Relaxed structures: PdSe2F

A uniaxial stress strained PdSe2F along [100]. Positive strain is tensile. Indices refer to the conventional cell of the ordered crystal (C2221). The atoms and the rest of the lattice relaxed, so that the only stress is the imposed one.

PdSe2F (C2221), relaxed in r2SCAN-L (VASP):
{"group": "C222_1", "cell": {"a": 6.577, "b": 7.826, "c": 6.009}, "sites": [["F", "4a", 0.1303, 0, 0.5], ["Pd", "4b", 0, 0.1747, 0.75], ["Se", "8c", 0.1575, 0.3584, 0.4553]]}

PdSe2F (C2221), relaxed in r2SCAN+rVV10 (our DFT code):
{"group": "C222_1", "cell": {"a": 6.477, "b": 7.785, "c": 5.941}, "sites": [["F", "4a", 0.1334, 0, 0.5], ["Pd", "4b", 0, 0.175, 0.75], ["Se", "8c", 0.1581, 0.3584, 0.4566]]}

PdSe2F (C2221), +1% uniaxial strain along [100], relaxed in r2SCAN (our DFT code):
{"group": "C222_1", "cell": {"a": 6.623, "b": 7.822, "c": 5.911}, "sites": [["F", "4a", 0.1278, 0, 0.5], ["Pd", "4b", 0, 0.1765, 0.75], ["Se", "8c", 0.1608, 0.3591, 0.4565]]}

PdSe2F (C2221), +1% uniaxial strain along [100], relaxed in PBEsol (our DFT code):
{"group": "C222_1", "cell": {"a": 6.474, "b": 7.788, "c": 5.873}, "sites": [["F", "4a", 0.1327, 0, 0.5], ["Pd", "4b", 0, 0.1772, 0.75], ["Se", "8c", 0.1557, 0.3571, 0.4515]]}

PdSe2F (C2221), +1% uniaxial strain along [100], relaxed in r2SCAN+rVV10 (our DFT code):
{"group": "C222_1", "cell": {"a": 6.543, "b": 7.781, "c": 5.904}, "sites": [["F", "4a", 0.1324, 0, 0.5], ["Pd", "4b", 0, 0.1756, 0.75], ["Se", "8c", 0.1597, 0.3584, 0.456]]}

PdSe2F (C2221), +1% uniaxial strain along [100], relaxed in HSE06 (our DFT code):
{"group": "C222_1", "cell": {"a": 6.66, "b": 7.753, "c": 5.917}, "sites": [["F", "4a", 0.1251, 0, 0.5], ["Pd", "4b", 0, 0.1768, 0.75], ["Se", "8c", 0.1632, 0.3587, 0.4581]]}

PdSe2F (C2221), +2% uniaxial strain along [100], relaxed in r2SCAN (our DFT code):
{"group": "C222_1", "cell": {"a": 6.688, "b": 7.814, "c": 5.878}, "sites": [["F", "4a", 0.1265, 0, 0.5], ["Pd", "4b", 0, 0.1772, 0.75], ["Se", "8c", 0.1622, 0.3591, 0.4558]]}

PdSe2F (C2221), +2% uniaxial strain along [100], relaxed in PBEsol (our DFT code):
{"group": "C222_1", "cell": {"a": 6.538, "b": 7.786, "c": 5.835}, "sites": [["F", "4a", 0.1318, 0, 0.5], ["Pd", "4b", 0, 0.1777, 0.75], ["Se", "8c", 0.1573, 0.3571, 0.4509]]}

PdSe2F (C2221), +2% uniaxial strain along [100], relaxed in r2SCAN+rVV10 (our DFT code):
{"group": "C222_1", "cell": {"a": 6.608, "b": 7.78, "c": 5.867}, "sites": [["F", "4a", 0.1312, 0, 0.5], ["Pd", "4b", 0, 0.1762, 0.75], ["Se", "8c", 0.1612, 0.3584, 0.4554]]}

PdSe2F (C2221), +2% uniaxial strain along [100], relaxed in HSE06 (our DFT code):
{"group": "C222_1", "cell": {"a": 6.725, "b": 7.748, "c": 5.883}, "sites": [["F", "4a", 0.1237, 0, 0.5], ["Pd", "4b", 0, 0.1774, 0.75], ["Se", "8c", 0.1642, 0.3587, 0.4576]]}

PdSe2F (C2221), +3% uniaxial strain along [100], relaxed in r2SCAN (our DFT code):
{"group": "C222_1", "cell": {"a": 6.754, "b": 7.814, "c": 5.841}, "sites": [["F", "4a", 0.1254, 0, 0.5], ["Pd", "4b", 0, 0.1777, 0.75], ["Se", "8c", 0.1635, 0.3591, 0.4553]]}

PdSe2F (C2221), +3% uniaxial strain along [100], relaxed in PBEsol (our DFT code):
{"group": "C222_1", "cell": {"a": 6.602, "b": 7.784, "c": 5.797}, "sites": [["F", "4a", 0.1307, 0, 0.5], ["Pd", "4b", 0, 0.1782, 0.75], ["Se", "8c", 0.1588, 0.3571, 0.4503]]}

PdSe2F (C2221), +3% uniaxial strain along [100], relaxed in r2SCAN-L (VASP):
{"group": "C222_1", "cell": {"a": 6.775, "b": 7.819, "c": 5.899}, "sites": [["F", "4a", 0.1269, 0, 0.5], ["Pd", "4b", 0, 0.1765, 0.75], ["Se", "8c", 0.1619, 0.3585, 0.4535]]}

PdSe2F (C2221), +3% uniaxial strain along [100], relaxed in r2SCAN+rVV10 (our DFT code):
{"group": "C222_1", "cell": {"a": 6.672, "b": 7.779, "c": 5.83}, "sites": [["F", "4a", 0.1299, 0, 0.5], ["Pd", "4b", 0, 0.1768, 0.75], ["Se", "8c", 0.1626, 0.3584, 0.4548]]}

PdSe2F (C2221), +3% uniaxial strain along [100], relaxed in HSE06 (our DFT code):
{"group": "C222_1", "cell": {"a": 6.791, "b": 7.746, "c": 5.848}, "sites": [["F", "4a", 0.1224, 0, 0.5], ["Pd", "4b", 0, 0.178, 0.75], ["Se", "8c", 0.1651, 0.3587, 0.4571]]}

PdSe2F (C2221), +3% uniaxial strain along [100], other dimensions held, relaxed in r2SCAN (our DFT code):
{"group": "C222_1", "cell": {"a": 6.754, "b": 7.822, "c": 5.947}, "sites": [["F", "4a", 0.1223, 0, 0.5], ["Pd", "4b", 0, 0.1772, 0.75], ["Se", "8c", 0.1626, 0.3589, 0.457]]}

PdSe2F (C2221), +3% uniaxial strain along [100], other dimensions held, relaxed in PBEsol (our DFT code):
{"group": "C222_1", "cell": {"a": 6.602, "b": 7.791, "c": 5.912}, "sites": [["F", "4a", 0.1266, 0, 0.5], ["Pd", "4b", 0, 0.1779, 0.75], ["Se", "8c", 0.1579, 0.357, 0.4521]]}

PdSe2F (C2221), +3% uniaxial strain along [100], other dimensions held, relaxed in r2SCAN+rVV10 (our DFT code):
{"group": "C222_1", "cell": {"a": 6.672, "b": 7.785, "c": 5.941}, "sites": [["F", "4a", 0.1268, 0, 0.5], ["Pd", "4b", 0, 0.1764, 0.75], ["Se", "8c", 0.1618, 0.3582, 0.4564]]}

PdSe2F (C2221), +3% uniaxial strain along [100], other dimensions held, relaxed in HSE06 (our DFT code):
{"group": "C222_1", "cell": {"a": 6.791, "b": 7.756, "c": 5.953}, "sites": [["F", "4a", 0.1191, 0, 0.5], ["Pd", "4b", 0, 0.1777, 0.75], ["Se", "8c", 0.164, 0.3586, 0.4588]]}
